Relaxed structures: Ga2AlBAs4

One point defect at a time was put into Ga2AlBAs4: Al-on-B antisite; As vacancy (site 4 of 4); Cu interstitial. The perfect cell has 48 atoms. Its lattice was held, and the atoms relaxed.

Ga2AlBAs4 (Cm), relaxed in PBEsol:
{"group": "Cm", "cell": {"a": 12.732, "b": 3.828, "c": 6.72, "beta": 99.52}, "sites": [["Al", "2a", 0.4998, 0, 0.5017], ["As", "2a", 0.0516, 0.5, 0.1547], ["As", "2a", 0.0595, 0, 0.7214], ["As", "2a", 0.306, 0, 0.4355], ["As", "2a", 0.334, 0.5, 0.9433], ["B", "2a", 0.4994, 0.5, 0.9961], ["Ga", "2a", 0.2459, 0.5, 0.2354], ["Ga", "2a", 0.2538, 0, 0.7619]]}

Ga2AlBAs4 (Cm), relaxed in r2SCAN+D4:
{"group": "Cm", "cell": {"a": 12.714, "b": 3.828, "c": 6.707, "beta": 99.54}, "sites": [["Al", "2a", 0.4996, 0, 0.5019], ["As", "2a", 0.0521, 0.5, 0.1568], ["As", "2a", 0.0596, 0, 0.7194], ["As", "2a", 0.3065, 0, 0.4356], ["As", "2a", 0.3331, 0.5, 0.9432], ["B", "2a", 0.4991, 0.5, 0.9954], ["Ga", "2a", 0.2462, 0.5, 0.2364], ["Ga", "2a", 0.2538, 0, 0.7614]]}

A neutral Al-on-B antisite in Ga2AlBAs4 (Cm), 48-atom cell, relaxed in r2SCAN:
48
Lattice="-5.2407 5.7636 -6.6557 -5.2407 -5.7636 -6.6557 -7.519 5.7636 6.6121" pbc="T T T"
B -10.472 0 -13.256
Al -11.008 1.956 -10.034
As -8.632 -1.917 -9.55
As -8.632 1.917 -9.55
Ga -8.003 0 -8.269
Ga -8.113 3.842 -8.225
As -12.152 2.169 -7.832
B -11.626 3.916 -6.665
B -5.222 -1.92 -6.628
B -5.222 1.92 -6.628
As -9.315 0 -6.278
As -9.559 3.849 -6.291
As -15.938 5.764 -6.305
Ga -8.704 -1.955 -5.067
Ga -8.704 1.955 -5.067
Ga -15.122 3.847 -5.1
Ga -8.733 5.764 -5.092
As -6.282 -1.917 -4.801
As -6.282 1.917 -4.801
As -12.694 3.853 -4.822
As -6.311 5.764 -4.773
Al -5.768 3.808 -3.378
Al -12.128 5.764 -3.384
Al -5.84 0 -3.331
Al -12.236 1.943 -3.337
As -9.85 -1.885 -2.961
As -9.85 1.885 -2.961
As -3.479 0 -2.861
As -9.741 5.764 -2.92
Ga -9.276 0 -1.598
Ga -2.873 1.922 -1.57
Ga -9.292 3.785 -1.641
Ga -9.292 7.742 -1.641
As -6.911 3.595 -1.177
As -13.253 1.936 -1.054
As -13.17 5.764 -1.109
As -13.253 9.591 -1.054
As -6.888 0 -1.046
B -6.385 1.847 -0.009
Al -6.424 5.764 -0.044
As -10.687 3.832 0.337
As -10.687 7.695 0.337
As -4.319 1.915 0.364
Ga -9.882 1.917 1.556
Ga -10.002 5.764 1.588
As -7.453 1.911 1.834
As -7.641 5.764 2.046
Al -6.995 3.821 3.319

A neutral Al-on-B antisite in Ga2AlBAs4 (Cm), 48-atom cell, relaxed in PBEsol:
48
Lattice="-5.2304 5.742 -6.6468 -5.2304 -5.742 -6.6468 -7.5012 5.742 6.6009" pbc="T T T"
B -10.454 0 -13.245
Al -10.983 1.948 -10.021
As -8.605 -1.91 -9.536
As -8.605 1.91 -9.536
Ga -7.976 0 -8.253
Ga -8.093 3.829 -8.207
As -12.125 2.177 -7.819
B -11.603 3.906 -6.66
B -5.215 -1.912 -6.626
B -5.215 1.912 -6.626
As -9.297 0 -6.271
As -9.551 3.835 -6.285
As -15.916 5.742 -6.299
Ga -8.681 -1.952 -5.062
Ga -8.681 1.952 -5.062
Ga -15.087 3.833 -5.098
Ga -8.711 5.742 -5.091
As -6.263 -1.91 -4.808
As -6.263 1.91 -4.808
As -12.662 3.84 -4.83
As -6.294 5.742 -4.78
Al -5.753 3.794 -3.374
Al -12.096 5.742 -3.379
Al -5.84 0 -3.323
Al -12.218 1.939 -3.331
As -9.829 -1.873 -2.962
As -9.829 1.873 -2.962
As -3.476 0 -2.854
As -9.705 5.742 -2.916
Ga -9.254 0 -1.587
Ga -2.863 1.913 -1.56
Ga -9.273 3.766 -1.635
Ga -9.273 7.718 -1.635
As -6.895 3.565 -1.172
As -13.128 5.742 -1.099
As -6.872 0 -1.032
As -13.22 1.927 -1.041
As -13.22 9.557 -1.041
Al -6.416 5.742 -0.051
B -6.372 1.836 -0.013
As -10.674 3.815 0.332
As -10.674 7.669 0.332
As -4.32 1.907 0.362
Ga -9.857 1.909 1.549
Ga -9.992 5.742 1.581
As -7.432 1.902 1.817
As -7.636 5.742 2.039
Al -6.988 3.803 3.316

A neutral Al-on-B antisite in Ga2AlBAs4 (Cm), 48-atom cell, relaxed in r2SCAN+D4:
48
Lattice="-5.2219 5.7415 -6.6326 -5.2219 -5.7415 -6.6326 -7.4917 5.7415 6.5888" pbc="T T T"
B -10.435 0 -13.212
Al -10.969 1.947 -9.998
As -8.6 -1.91 -9.517
As -8.6 1.91 -9.517
Ga -7.974 0 -8.24
Ga -8.083 3.827 -8.196
As -12.108 2.16 -7.806
B -5.204 -1.912 -6.607
B -5.204 1.912 -6.607
B -11.584 3.901 -6.643
As -9.282 0 -6.256
As -9.525 3.834 -6.27
As -15.881 5.741 -6.284
Ga -15.066 3.832 -5.083
Ga -8.7 5.741 -5.075
Ga -8.671 -1.948 -5.049
Ga -8.671 1.948 -5.049
As -6.259 -1.909 -4.785
As -6.259 1.909 -4.785
As -12.648 3.838 -4.806
As -6.288 5.741 -4.758
Al -5.747 3.794 -3.366
Al -12.085 5.741 -3.372
Al -5.822 0 -3.318
Al -12.193 1.937 -3.325
As -9.815 -1.877 -2.952
As -9.815 1.877 -2.952
As -3.469 0 -2.851
As -9.705 5.741 -2.911
Ga -9.242 0 -1.591
Ga -2.862 1.914 -1.563
Ga -9.258 3.771 -1.634
Ga -9.258 7.712 -1.634
As -6.886 3.581 -1.173
As -13.205 1.929 -1.051
As -13.121 5.741 -1.107
As -13.205 9.554 -1.051
As -6.864 0 -1.042
B -6.362 1.84 -0.01
Al -6.402 5.741 -0.044
As -10.648 3.817 0.335
As -10.648 7.666 0.335
As -4.304 1.907 0.363
Ga -9.844 1.909 1.55
Ga -9.967 5.741 1.582
As -7.426 1.903 1.827
As -7.615 5.741 2.039
Al -6.972 3.805 3.308

A neutral As vacancy (site 4 of 4) in Ga2AlBAs4 (Cm), 48-atom cell, relaxed in r2SCAN (doubtful: the result may have an error that comes from the set-up or the analysis):
47
Lattice="-5.2407 5.7636 -6.6557 -5.2407 -5.7636 -6.6557 -7.519 5.7636 6.6121" pbc="T T T"
Al -11.14 1.46 -10.003
As -8.727 -1.875 -9.567
As -8.727 1.875 -9.567
Ga -8.203 3.835 -8.257
Ga -8.094 0 -8.218
As -12.087 1.891 -7.695
B -5.239 -1.952 -6.568
B -11.619 0 -6.618
B -5.239 1.952 -6.568
B -11.593 3.883 -6.623
As -9.543 0 -6.268
As -15.981 5.764 -6.326
As -9.529 3.901 -6.244
Ga -8.738 -1.944 -5.092
Ga -8.738 1.944 -5.092
Ga -15.155 3.831 -5.091
Ga -8.435 5.764 -5
As -12.714 3.868 -4.813
As -6.316 -2.101 -4.738
As -6.316 2.101 -4.738
Al -5.839 0 -3.378
Al -12.167 1.933 -3.404
Al -5.899 4.304 -3.347
Al -12.173 5.764 -3.334
As -9.776 5.764 -2.95
As -9.787 -1.944 -2.914
As -3.458 0 -2.922
As -9.787 1.944 -2.914
Ga -9.228 0 -1.638
Ga -2.962 1.929 -1.601
Ga -9.237 3.872 -1.584
Ga -9.237 7.655 -1.584
As -6.854 0 -1.052
As -13.289 1.909 -1.129
As -13.289 9.618 -1.129
As -6.847 3.873 -1.039
As -13.247 5.764 -1.02
B -12.578 0 -0.492
B -6.353 1.881 0.032
As -10.698 3.839 0.346
As -10.698 7.688 0.346
As -4.289 1.862 0.412
Ga -9.914 1.933 1.565
Ga -9.9 5.764 1.555
As -7.473 1.895 1.842
As -7.466 5.764 1.855
Al -6.926 3.831 3.252

A neutral As vacancy (site 4 of 4) in Ga2AlBAs4 (Cm), 48-atom cell, relaxed in PBEsol (doubtful: the result may have an error that comes from the set-up or the analysis):
47
Lattice="-5.2304 5.742 -6.6468 -5.2304 -5.742 -6.6468 -7.5012 5.742 6.6009" pbc="T T T"
Al -11.14 1.444 -10.009
As -8.725 -1.865 -9.563
As -8.725 1.866 -9.563
Ga -8.076 0 -8.212
Ga -8.193 3.812 -8.238
As -12.046 1.891 -7.676
B -5.237 -1.948 -6.569
B -11.593 0 -6.619
B -5.237 1.948 -6.569
B -11.566 3.874 -6.616
As -9.532 0 -6.267
As -15.971 5.742 -6.312
As -9.512 3.9 -6.223
Ga -8.721 -1.935 -5.089
Ga -8.721 1.935 -5.089
Ga -15.12 3.816 -5.091
Ga -8.333 5.742 -5.002
As -12.682 3.856 -4.819
As -6.3 -2.096 -4.743
As -6.3 2.096 -4.743
Al -5.832 0 -3.372
Al -12.146 1.925 -3.393
Al -5.91 4.298 -3.362
Al -12.134 5.742 -3.326
As -9.722 5.742 -2.971
As -9.762 -1.938 -2.906
As -3.446 0 -2.915
As -9.762 1.938 -2.906
Ga -9.211 0 -1.621
Ga -2.963 1.93 -1.591
Ga -9.207 3.864 -1.577
Ga -9.207 7.62 -1.577
As -13.267 1.911 -1.115
As -13.267 9.573 -1.115
As -6.833 0 -1.037
As -6.816 3.851 -1.03
As -13.213 5.742 -1.01
B -12.58 0 -0.469
B -6.336 1.868 0.03
As -10.687 3.825 0.336
As -10.687 7.659 0.336
As -4.281 1.842 0.423
Ga -9.879 5.742 1.546
Ga -9.889 1.926 1.556
As -7.451 1.886 1.828
As -7.447 5.742 1.837
Al -6.915 3.817 3.254

A neutral As vacancy (site 4 of 4) in Ga2AlBAs4 (Cm), 48-atom cell, relaxed in r2SCAN+D4 (doubtful: the result may have an error that comes from the set-up or the analysis):
47
Lattice="-5.2219 5.7415 -6.6326 -5.2219 -5.7415 -6.6326 -7.4917 5.7415 6.5888" pbc="T T T"
Al -11.106 1.45 -9.976
As -8.701 -1.867 -9.536
As -8.701 1.867 -9.536
Ga -8.064 0 -8.191
Ga -8.176 3.818 -8.228
As -12.04 1.885 -7.671
B -11.576 0 -6.598
B -11.55 3.871 -6.601
B -5.222 -1.945 -6.547
B -5.222 1.945 -6.547
As -15.93 5.741 -6.3
As -9.507 0 -6.247
As -9.491 3.89 -6.218
Ga -8.706 -1.936 -5.073
Ga -8.706 1.936 -5.073
Ga -15.099 3.817 -5.073
Ga -8.378 5.741 -4.985
As -12.668 3.854 -4.797
As -6.293 -2.094 -4.72
As -6.293 2.094 -4.72
Al -5.821 0 -3.365
Al -12.126 1.926 -3.389
Al -5.884 4.292 -3.344
Al -12.124 5.741 -3.321
As -9.753 -1.936 -2.902
As -3.446 0 -2.912
As -9.753 1.936 -2.902
As -9.731 5.741 -2.947
Ga -9.198 0 -1.627
Ga -2.954 1.924 -1.595
Ga -9.201 3.858 -1.578
Ga -9.201 7.624 -1.578
As -13.245 1.904 -1.124
As -13.245 9.579 -1.124
As -6.83 0 -1.048
As -6.818 3.856 -1.038
As -13.198 5.741 -1.018
B -12.544 0 -0.484
B -6.328 1.871 0.032
As -10.66 3.824 0.343
As -10.66 7.659 0.343
As -4.269 1.852 0.414
Ga -9.863 5.741 1.549
Ga -9.877 1.925 1.559
As -7.446 1.887 1.836
As -7.439 5.741 1.849
Al -6.904 3.816 3.243

A neutral Cu interstitial in Ga2AlBAs4 (Cm), 48-atom cell, relaxed in r2SCAN:
49
Lattice="-5.2407 5.7636 -6.6557 -5.2407 -5.7636 -6.6557 -7.519 5.7636 6.6121" pbc="T T T"
Al -11.019 1.811 -10.12
As -8.594 -1.887 -9.58
As -8.652 1.989 -9.494
Ga -8.079 0.024 -8.226
Ga -8.017 3.928 -8.188
As -12.194 1.333 -7.995
Cu -10.742 3.094 -7.913
B -11.446 4.356 -6.495
As -9.533 0.017 -6.303
As -15.872 5.805 -6.312
As -9.402 4.009 -6.155
Ga -8.677 -1.864 -5.073
Ga -8.723 1.943 -5.08
Ga -15.082 3.865 -5.137
Ga -8.608 5.943 -5
As -12.656 3.88 -4.879
As -6.189 5.718 -4.892
As -6.257 -1.931 -4.792
As -6.281 1.913 -4.801
Al -12.119 1.941 -3.446
Al -5.743 3.836 -3.36
Al -12.215 5.755 -3.392
Al -5.734 0.002 -3.334
As -9.845 5.728 -2.962
As -9.682 -1.916 -2.892
As -3.349 0.041 -2.897
As -9.749 1.912 -2.921
Ga -9.161 0.02 -1.57
Ga -2.813 1.97 -1.58
Ga -9.202 3.846 -1.617
Ga -9.287 7.616 -1.625
As -13.181 1.943 -1.133
As -6.81 3.777 -1.062
As -13.213 5.781 -1.081
As -13.146 9.599 -1.114
As -6.772 0.189 -1.025
B -12.669 -0.007 -0.096
B -6.342 1.995 0.014
B -12.705 3.859 -0.026
B -6.345 5.579 -0.037
B -12.707 7.684 -0.01
As -10.65 3.871 0.326
As -4.262 1.996 0.367
As -10.654 7.69 0.355
Ga -9.865 1.979 1.578
Ga -9.825 5.77 1.554
As -7.395 5.739 1.814
As -7.421 1.946 1.854
Al -6.842 3.847 3.282

A neutral Cu interstitial in Ga2AlBAs4 (Cm), 48-atom cell, relaxed in PBEsol:
49
Lattice="-5.2304 5.742 -6.6468 -5.2304 -5.742 -6.6468 -7.5012 5.742 6.6009" pbc="T T T"
Al -11.047 1.791 -10.106
As -8.572 -1.872 -9.568
As -8.665 1.995 -9.472
Ga -8.068 0.035 -8.211
Ga -7.991 3.923 -8.151
Cu -10.607 3.179 -8.055
As -12.135 1.428 -7.889
B -11.415 4.288 -6.537
As -9.526 0.022 -6.295
As -15.854 5.79 -6.29
As -9.394 3.985 -6.126
Ga -8.658 -1.848 -5.068
Ga -8.694 1.925 -5.067
Ga -15.048 3.851 -5.134
Ga -8.595 5.938 -4.999
As -12.619 3.84 -4.907
As -6.188 5.668 -4.895
As -6.242 -1.944 -4.821
As -6.257 1.868 -4.8
Al -12.101 1.919 -3.438
Al -5.735 3.795 -3.354
Al -12.186 5.722 -3.4
Al -5.721 -0.052 -3.314
As -9.808 5.719 -2.952
As -9.653 -1.906 -2.884
As -3.333 0.04 -2.888
As -9.728 1.902 -2.913
Ga -9.148 0.022 -1.551
Ga -2.81 1.97 -1.572
Ga -9.177 3.833 -1.613
Ga -9.25 7.599 -1.603
As -13.153 1.927 -1.122
As -6.795 3.771 -1.054
As -13.182 5.756 -1.084
As -13.106 9.552 -1.094
As -6.761 0.189 -1.022
B -12.647 -0.009 -0.098
B -12.687 3.839 -0.053
B -6.339 1.992 0.018
B -6.334 5.565 -0.028
B -12.682 7.646 -0.016
As -10.644 3.866 0.312
As -4.273 2.001 0.363
As -10.643 7.661 0.356
Ga -9.802 5.749 1.549
Ga -9.861 1.991 1.58
As -7.413 1.935 1.844
As -7.377 5.701 1.806
Al -6.823 3.822 3.288

A neutral Cu interstitial in Ga2AlBAs4 (Cm), 48-atom cell, relaxed in r2SCAN+D4:
49
Lattice="-5.2219 5.7415 -6.6326 -5.2219 -5.7415 -6.6326 -7.4917 5.7415 6.5888" pbc="T T T"
Al -10.992 1.799 -10.085
As -8.564 -1.878 -9.547
As -8.629 1.985 -9.458
Ga -8.052 0.026 -8.196
Ga -7.985 3.916 -8.152
As -12.145 1.351 -7.947
Cu -10.663 3.097 -7.926
B -11.401 4.326 -6.488
As -9.501 0.019 -6.279
As -15.815 5.784 -6.287
As -9.367 3.994 -6.126
Ga -8.646 -1.854 -5.055
Ga -8.69 1.934 -5.06
Ga -15.026 3.85 -5.119
Ga -8.577 5.925 -4.98
As -12.608 3.856 -4.872
As -6.169 5.689 -4.877
As -6.236 -1.927 -4.779
As -6.259 1.899 -4.784
Al -12.078 1.93 -3.434
Al -12.172 5.727 -3.385
Al -5.716 -0.006 -3.32
Al -5.724 3.816 -3.347
As -9.646 -1.907 -2.88
As -3.337 0.041 -2.886
As -9.715 1.904 -2.909
As -9.809 5.71 -2.949
Ga -9.127 0.02 -1.561
Ga -2.805 1.964 -1.572
Ga -9.168 3.832 -1.611
Ga -9.25 7.591 -1.613
As -13.135 1.934 -1.131
As -6.786 3.764 -1.059
As -13.167 5.757 -1.082
As -13.096 9.559 -1.111
As -6.748 0.188 -1.024
B -12.624 -0.008 -0.098
B -6.322 1.988 0.014
B -12.662 3.843 -0.031
B -6.324 5.56 -0.036
B -12.663 7.652 -0.012
As -10.614 3.859 0.323
As -4.25 1.991 0.367
As -10.618 7.66 0.356
Ga -9.833 1.977 1.575
Ga -9.789 5.749 1.55
As -7.397 1.936 1.848
As -7.368 5.713 1.81
Al -6.816 3.829 3.272
